Relaxed structures: KNa2ScI6

One point defect at a time was put into KNa2ScI6: Na vacancy (site 1 of 2); I vacancy (site 1 of 2); I vacancy (site 2 of 2). The perfect cell has 30 atoms. Its lattice was held, and the atoms relaxed.

KNa2ScI6 (R3), relaxed in r2SCAN:
{"group": "R3", "cell": {"a": 7.964, "c": 21.919}, "sites": [["I", "9b", 0.0062, 0.3075, 0.5605], ["I", "9b", 0.0256, 0.7229, 0.406], ["K", "3a", 0, 0, 0.9976], ["Na", "3a", 0, 0, 0.2991], ["Na", "3a", 0, 0, 0.8123], ["Sc", "3a", 0, 0, 0.4865]]}

KNa2ScI6 (R3), relaxed in PBEsol:
{"group": "R3", "cell": {"a": 7.911, "c": 21.511}, "sites": [["I", "9b", 0.036, 0.36, 0.1055], ["I", "9b", 0.0603, 0.6962, 0.2616], ["K", "3a", 0, 0, 0], ["Na", "3a", 0, 0, 0.1872], ["Na", "3a", 0, 0, 0.7028], ["Sc", "3a", 0, 0, 0.5137]]}

A neutral Na vacancy (site 1 of 2) in KNa2ScI6 (R3), 30-atom cell, spin-polarized, relaxed in r2SCAN:
29
Lattice="-7.9642 0 0 3.9821 -6.8972 0 0 0 21.9192" pbc="T T T"
I -2.832 -4.362 1.596
I -6.344 -2.263 1.596
I -2.77 -0.272 1.596
Na 0 -4.598 3.04
Sc -3.982 -2.299 3.331
I -5.292 -4.337 4.937
I -1.563 -2.414 4.937
I -5.092 -0.146 4.937
Na 0 0 6.431
K 0 -4.598 7.283
I -3.057 -4.77 8.795
I -6.584 -1.865 8.795
I -2.305 -0.262 8.795
Na -3.982 -2.299 10.596
Sc 0 0 10.575
I -5.154 -4.809 12.19
I -1.222 -2.058 12.19
I -5.57 -0.029 12.19
Na 0 -4.598 13.624
I 1.63 -6.193 16.071
I -2.196 -5.212 16.071
I 0.566 -2.389 16.071
K -3.982 -2.299 16.924
Sc 0 -4.598 17.887
I -0.919 -6.817 19.485
I 2.381 -4.284 19.485
I -1.462 -2.693 19.485
K 0 0 21.298
Na -3.982 -2.299 21.393

A neutral Na vacancy (site 1 of 2) in KNa2ScI6 (R3), 30-atom cell, spin-polarized, relaxed in PBEsol:
29
Lattice="-7.9113 0 0 3.9556 -6.8514 0 0 0 21.5106" pbc="T T T"
I -2.884 -4.376 1.614
I -6.304 -2.166 1.614
I -2.679 -0.309 1.614
Na 0 -4.568 2.96
Sc -3.956 -2.284 3.307
I -5.312 -4.25 4.899
I -1.574 -2.476 4.899
I -4.98 -0.126 4.899
Na 0 0 6.209
K 0 -4.568 7.317
I -3.14 -4.711 8.571
I -6.466 -1.777 8.571
I -2.261 -0.364 8.571
Sc 0 0 10.334
Na -3.956 -2.284 10.45
I 2.776 -4.81 11.943
I -1.179 -2.042 11.943
I -5.553 0.001 11.943
Na 0 -4.568 13.387
I 1.665 -6.126 15.767
I -2.181 -5.23 15.767
I 0.517 -2.347 15.767
K -3.956 -2.284 16.56
Sc 0 -4.568 17.517
I -0.846 -6.778 19.122
I 2.338 -4.195 19.122
I -1.491 -2.729 19.122
K 0 0 20.79
Na -3.956 -2.284 21.032

A neutral I vacancy (site 1 of 2) in KNa2ScI6 (R3), 30-atom cell, spin-polarized, relaxed in r2SCAN:
29
Lattice="-7.9642 0 0 3.9821 -6.8972 0 0 0 21.9192" pbc="T T T"
I -2.889 -0.225 1.543
I -2.674 -4.275 1.56
I -6.284 -2.419 1.574
Na 0.033 -4.607 3.116
Sc -3.933 -2.296 3.315
I -5.235 -4.377 4.92
I -1.517 -2.383 4.96
I -5.057 -0.151 4.953
Na -3.926 -6.881 6.304
K 0.13 -4.623 7.242
I -3.017 -4.442 8.61
I -6.758 -1.709 8.721
I -2.386 -0.164 9.197
Sc -3.84 -6.432 10.396
Na -4.322 -2.246 10.503
I -5.094 -4.657 12.29
I -5.737 -0.097 12.265
Na 0.063 -4.881 13.785
I 0.843 -2.545 15.87
I 1.434 -6.566 16.005
I -2.309 -4.997 15.955
K -4.035 -2.415 17.22
Sc -0.006 -4.667 17.732
Na 0.033 -0.093 17.688
I -1.249 -2.54 19.449
I -1.201 -6.822 19.463
I 2.457 -4.633 19.476
Na -3.969 -2.34 21.289
K -7.938 -0.025 21.717

A neutral I vacancy (site 1 of 2) in KNa2ScI6 (R3), 30-atom cell, spin-polarized, relaxed in PBEsol:
29
Lattice="-7.9113 0 0 3.9556 -6.8514 0 0 0 21.5106" pbc="T T T"
I -2.658 -4.24 1.523
I -2.867 -0.234 1.521
I -6.236 -2.391 1.562
Na 0.035 -4.584 3.069
Sc -3.898 -2.289 3.272
I -5.212 -4.327 4.858
I -1.516 -2.43 4.909
I -4.955 -0.158 4.91
Na -7.845 -0.003 6.101
K 0.158 -4.603 7.178
I -3.019 -4.415 8.42
I -6.668 -1.659 8.537
I -2.329 -0.21 9.062
Sc -3.781 -6.395 10.194
Na -4.277 -2.256 10.343
I -5.001 -4.664 12.105
I -5.718 -0.144 12.08
Na 0.05 -4.829 13.457
I 0.786 -2.518 15.547
I -2.297 -4.963 15.637
I 1.409 -6.477 15.692
K -4.037 -2.38 16.841
Sc -0.03 -4.617 17.385
Na 0.01 -0.073 17.364
I -1.199 -6.741 19.081
I 2.394 -4.575 19.093
I -1.265 -2.524 19.06
Na -3.958 -2.311 20.892
K -7.893 -0.021 21.327

A neutral I vacancy (site 2 of 2) in KNa2ScI6 (R3), 30-atom cell, spin-polarized, relaxed in r2SCAN:
29
Lattice="-7.9642 0 0 3.9821 -6.8972 0 0 0 21.9192" pbc="T T T"
I -2.726 -4.266 1.621
I -2.935 -0.21 1.639
I -6.309 -2.387 1.675
Na -0.013 -4.612 3.186
Sc -3.939 -2.297 3.383
I -5.311 -4.307 5.039
I -1.495 -2.462 5.013
I -5.002 -0.178 5.157
Na -3.953 -6.801 6.153
K 0.206 -4.671 7.497
I -1.908 -0.596 8.69
I -2.947 -4.904 8.76
Na -3.619 -2.42 10.536
Sc -4.087 -6.681 10.854
I -5.407 -0.09 11.997
I 2.537 -4.476 12.108
I -1.244 -1.972 12.488
Na -0.112 -4.599 13.913
K -4.096 -2.262 14.584
I 1.251 -6.475 16.18
I -2.394 -4.784 16.181
I 0.922 -2.49 16.245
Na 3.892 -6.882 17.823
Sc -0.077 -4.594 17.98
I -1.304 -6.707 19.57
I 2.34 -4.636 19.615
I -1.285 -2.489 19.595
Na -4.047 -2.307 21.238
K -0.027 -0.018 21.819

A neutral I vacancy (site 2 of 2) in KNa2ScI6 (R3), 30-atom cell, spin-polarized, relaxed in PBEsol:
29
Lattice="-7.9113 0 0 3.9556 -6.8514 0 0 0 21.5106" pbc="T T T"
I -2.733 -4.262 1.639
I -2.866 -0.236 1.635
I -6.245 -2.32 1.702
Na 0.019 -4.586 3.122
Sc -3.887 -2.279 3.364
I -5.288 -4.2 5.036
I -1.482 -2.516 4.981
I -4.857 -0.156 5.131
Na -3.894 -6.771 5.839
K 0.24 -4.642 7.453
I -1.801 -0.613 8.488
I -2.927 -4.876 8.612
Na -3.596 -2.361 10.294
Sc -4.093 -6.586 10.642
I -5.43 -0.129 11.742
I 2.471 -4.417 11.822
I -1.271 -1.839 12.275
Na -0.175 -4.558 13.631
K -4.092 -2.255 14.413
I 1.269 -6.389 15.805
I -2.393 -4.812 15.848
I 0.827 -2.474 15.887
Na -0.121 -0.01 17.501
Sc -0.088 -4.586 17.627
I -1.287 -6.706 19.171
I 2.309 -4.621 19.241
I -1.275 -2.508 19.241
Na -4.02 -2.314 20.851
K -0.007 -0.026 21.388
